Zr3N (R-3c)

Zr3N was built from Zr3O (R-3c) by replacing O by N.

Structure relaxed by PBEsol in a DFT program. Relaxed separately: the machine-learned potential MACE-MPA-0 and r2SCAN.

Computing times, on virtual CPUs of a shared Intel Xeon (Granite Rapids) server
Method | k-points | One run
PBEsol | 8×8×8 | 56 s on 1 CPU
r2SCAN | 8×8×8 | 2.4 min on 1 CPU
MACE-MPA-0 | n/a | under 1 s on 1 CPU
One run is the wall time to compute the 8-atom cell from scratch, at fixed geometry with those k-points, plus any analysis of its bands, orbitals and charges, which differs between methods.

The density of states is a broadened average over interpolated bands, and can be 20% or more from the value at the Fermi level itself.

data_Zr3N
_symmetry_space_group_name_H-M 'R-3c'
_symmetry_Int_Tables_number 167
_cell_length_a 5.611
_cell_length_b 5.611
_cell_length_c 15.549
_cell_angle_alpha 90
_cell_angle_beta 90
_cell_angle_gamma 120
loop_
_atom_site_label
_atom_site_fract_x
_atom_site_fract_y
_atom_site_fract_z
N1 0 0 0
Zr1 0 0.3475 0.25

At 0 K, PBEsol finds no imaginary vibration at the zone centre.

Formation energy (eV/atom): PBEsol gives −1.021, MACE-MPA-0 gives −0.945, r2SCAN gives −1.034
Volume per atom (Å³): PBEsol gives 17.67, MACE-MPA-0 gives 18.22, r2SCAN gives 18.25
Bulk modulus (GPa): PBEsol gives 142, MACE-MPA-0 gives 135
Density of states at E_F (states/eV per atom): PBEsol gives 0.82, r2SCAN gives 0.76
Shear modulus (GPa): PBEsol gives 69, MACE-MPA-0 gives 56
Highest phonon at Γ (cm⁻¹): PBEsol gives 517, MACE-MPA-0 gives 471

It has no band gap in PBEsol, and the states at the Fermi level are mainly Zr d.